Relaxed structures: Mg2Ni3In3

In Mg2Ni3In3, one In atom in 12 was replaced by Si, Ge or Cd. All runs used one cell of 32 atoms, in which the atoms and the lattice relaxed.

Mg2Ni3In3 (P63/mcm), relaxed in r2SCAN+SOC:
{"group": "P6_3/mcm", "cell": {"a": 7.484, "c": 5.484}, "sites": [["In", "6g", 0, 0.2569, 0.75], ["Mg", "4d", "1/3", "2/3", 0], ["Ni", "6g", 0, 0.3941, 0.25]]}

Si substituting for In in Mg2Ni3In3 (P63/mcm), 1 in 12, relaxed in r2SCAN:
{"group": "Amm2", "cell": {"a": 10.997, "b": 12.838, "c": 7.483}, "sites": [["In", "2b", 0.5, 0, 0.7479], ["In", "4c", 0.2448, 0, 0.2641], ["In", "4d", 0, 0.132, 0.1341], ["In", "4e", 0.5, 0.129, 0.1308], ["In", "8f", 0.2498, 0.1262, 0.8727], ["Mg", "8f", 0.1241, 0.1775, 0.4881], ["Mg", "8f", 0.3736, 0.1592, 0.5065], ["Ni", "2a", 0, 0, 0.403], ["Ni", "2b", 0.5, 0, 0.3928], ["Ni", "4c", 0.1976, 0, 0.6159], ["Ni", "4d", 0, 0.1719, 0.7938], ["Ni", "4e", 0.5, 0.1972, 0.8063], ["Ni", "8f", 0.2606, 0.1975, 0.1965], ["Si", "2a", 0, 0, 0.7112]]}

Si substituting for In in Mg2Ni3In3 (P63/mcm), 1 in 12, relaxed in PBEsol:
{"group": "Amm2", "cell": {"a": 10.919, "b": 12.796, "c": 7.453}, "sites": [["In", "2b", 0.5, 0, 0.7489], ["In", "4c", 0.2456, 0, 0.2628], ["In", "4d", 0, 0.1309, 0.1334], ["In", "4e", 0.5, 0.1284, 0.1298], ["In", "8f", 0.2495, 0.1256, 0.8731], ["Mg", "8f", 0.1242, 0.1776, 0.4881], ["Mg", "8f", 0.3736, 0.159, 0.5068], ["Ni", "2a", 0, 0, 0.4045], ["Ni", "2b", 0.5, 0, 0.3931], ["Ni", "4c", 0.199, 0, 0.6142], ["Ni", "4d", 0, 0.1733, 0.794], ["Ni", "4e", 0.5, 0.1978, 0.8059], ["Ni", "8f", 0.2611, 0.1978, 0.1968], ["Si", "2a", 0, 0, 0.7144]]}

Si substituting for In in Mg2Ni3In3 (P63/mcm), 1 in 12, relaxed in r2SCAN+SOC:
{"group": "Amm2", "cell": {"a": 10.991, "b": 12.838, "c": 7.481}, "sites": [["In", "2b", 0.5, 0, 0.748], ["In", "4c", 0.2447, 0, 0.264], ["In", "4d", 0, 0.132, 0.134], ["In", "4e", 0.5, 0.129, 0.131], ["In", "8f", 0.2498, 0.1262, 0.8727], ["Mg", "8f", 0.1241, 0.1775, 0.488], ["Mg", "8f", 0.3736, 0.1591, 0.5066], ["Ni", "2a", 0, 0, 0.4028], ["Ni", "2b", 0.5, 0, 0.3929], ["Ni", "4c", 0.1978, 0, 0.6159], ["Ni", "4d", 0, 0.1719, 0.7937], ["Ni", "4e", 0.5, 0.1971, 0.8064], ["Ni", "8f", 0.2607, 0.1975, 0.1965], ["Si", "2a", 0, 0, 0.7111]]}

Ge substituting for In in Mg2Ni3In3 (P63/mcm), 1 in 12, relaxed in r2SCAN:
{"group": "Amm2", "cell": {"a": 10.959, "b": 12.879, "c": 7.499}, "sites": [["Ge", "2b", 0.5, 0, 0.7169], ["In", "2a", 0, 0, 0.7455], ["In", "4c", 0.2544, 0, 0.2612], ["In", "4d", 0, 0.1292, 0.1306], ["In", "4e", 0.5, 0.1325, 0.1355], ["In", "8f", 0.2495, 0.127, 0.8723], ["Mg", "8f", 0.1262, 0.1606, 0.5051], ["Mg", "8f", 0.3757, 0.1755, 0.4911], ["Ni", "2a", 0, 0, 0.3926], ["Ni", "2b", 0.5, 0, 0.4001], ["Ni", "4c", 0.2887, 0, 0.6114], ["Ni", "4d", 0, 0.197, 0.8058], ["Ni", "4e", 0.5, 0.178, 0.7983], ["Ni", "8f", 0.2422, 0.1973, 0.1963]]}

Ge substituting for In in Mg2Ni3In3 (P63/mcm), 1 in 12, relaxed in PBEsol:
{"group": "Amm2", "cell": {"a": 10.882, "b": 12.838, "c": 7.468}, "sites": [["Ge", "2b", 0.5, 0, 0.7209], ["In", "2a", 0, 0, 0.7464], ["In", "4c", 0.2537, 0, 0.26], ["In", "4d", 0, 0.1286, 0.1297], ["In", "4e", 0.5, 0.1313, 0.1347], ["In", "8f", 0.2497, 0.1265, 0.8726], ["Mg", "8f", 0.1262, 0.1605, 0.5051], ["Mg", "8f", 0.3757, 0.1756, 0.4912], ["Ni", "2a", 0, 0, 0.3928], ["Ni", "2b", 0.5, 0, 0.4022], ["Ni", "4c", 0.2879, 0, 0.6101], ["Ni", "4d", 0, 0.1974, 0.8053], ["Ni", "4e", 0.5, 0.1793, 0.7981], ["Ni", "8f", 0.2419, 0.1976, 0.1966]]}

Ge substituting for In in Mg2Ni3In3 (P63/mcm), 1 in 12, relaxed in r2SCAN+SOC:
{"group": "Amm2", "cell": {"a": 10.957, "b": 12.877, "c": 7.496}, "sites": [["Ge", "2a", 0, 0, 0.7169], ["In", "2b", 0.5, 0, 0.7457], ["In", "4c", 0.2455, 0, 0.2611], ["In", "4d", 0, 0.1326, 0.1355], ["In", "4e", 0.5, 0.1292, 0.1308], ["In", "8f", 0.2506, 0.127, 0.8723], ["Mg", "8f", 0.1243, 0.1756, 0.491], ["Mg", "8f", 0.3738, 0.1605, 0.5051], ["Ni", "2a", 0, 0, 0.4001], ["Ni", "2b", 0.5, 0, 0.3927], ["Ni", "4c", 0.2115, 0, 0.6114], ["Ni", "4d", 0, 0.178, 0.7981], ["Ni", "4e", 0.5, 0.1969, 0.806], ["Ni", "8f", 0.2579, 0.1973, 0.1963]]}

Cd substituting for In in Mg2Ni3In3 (P63/mcm), 1 in 12, relaxed in r2SCAN:
{"group": "Amm2", "cell": {"a": 10.898, "b": 12.985, "c": 7.496}, "sites": [["Cd", "2b", 0.5, 0, 0.7431], ["In", "2a", 0, 0, 0.7441], ["In", "4c", 0.2488, 0, 0.258], ["In", "4d", 0, 0.1286, 0.1283], ["In", "4e", 0.5, 0.1269, 0.1236], ["In", "8f", 0.2537, 0.1283, 0.8716], ["Mg", "8f", 0.1251, 0.1686, 0.4993], ["Mg", "8f", 0.3754, 0.1636, 0.5025], ["Ni", "2a", 0, 0, 0.3949], ["Ni", "2b", 0.5, 0, 0.3896], ["Ni", "4c", 0.2419, 0, 0.6067], ["Ni", "4d", 0, 0.1967, 0.8026], ["Ni", "4e", 0.5, 0.2017, 0.8029], ["Ni", "8f", 0.252, 0.197, 0.1976]]}

Cd substituting for In in Mg2Ni3In3 (P63/mcm), 1 in 12, relaxed in PBEsol:
{"group": "Amm2", "cell": {"a": 10.809, "b": 12.944, "c": 7.473}, "sites": [["Cd", "2b", 0.5, 0, 0.7433], ["In", "2a", 0, 0, 0.7451], ["In", "4c", 0.2488, 0, 0.2571], ["In", "4d", 0, 0.1281, 0.1279], ["In", "4e", 0.5, 0.1266, 0.1231], ["In", "8f", 0.2538, 0.1279, 0.8721], ["Mg", "8f", 0.1251, 0.1687, 0.4993], ["Mg", "8f", 0.3754, 0.1634, 0.5027], ["Ni", "2a", 0, 0, 0.3954], ["Ni", "2b", 0.5, 0, 0.3896], ["Ni", "4c", 0.2418, 0, 0.6062], ["Ni", "4d", 0, 0.1969, 0.8024], ["Ni", "4e", 0.5, 0.2017, 0.8027], ["Ni", "8f", 0.2523, 0.1972, 0.1978]]}

Cd substituting for In in Mg2Ni3In3 (P63/mcm), 1 in 12, relaxed in r2SCAN+SOC:
{"group": "Amm2", "cell": {"a": 10.902, "b": 12.979, "c": 7.492}, "sites": [["Cd", "2b", 0.5, 0, 0.7431], ["In", "2a", 0, 0, 0.7441], ["In", "4c", 0.2487, 0, 0.2579], ["In", "4d", 0, 0.1286, 0.1283], ["In", "4e", 0.5, 0.1269, 0.1236], ["In", "8f", 0.2538, 0.1283, 0.8716], ["Mg", "8f", 0.1251, 0.1686, 0.4994], ["Mg", "8f", 0.3754, 0.1636, 0.5025], ["Ni", "2a", 0, 0, 0.395], ["Ni", "2b", 0.5, 0, 0.3896], ["Ni", "4c", 0.242, 0, 0.6065], ["Ni", "4d", 0, 0.1967, 0.8026], ["Ni", "4e", 0.5, 0.2017, 0.8029], ["Ni", "8f", 0.2519, 0.197, 0.1976]]}
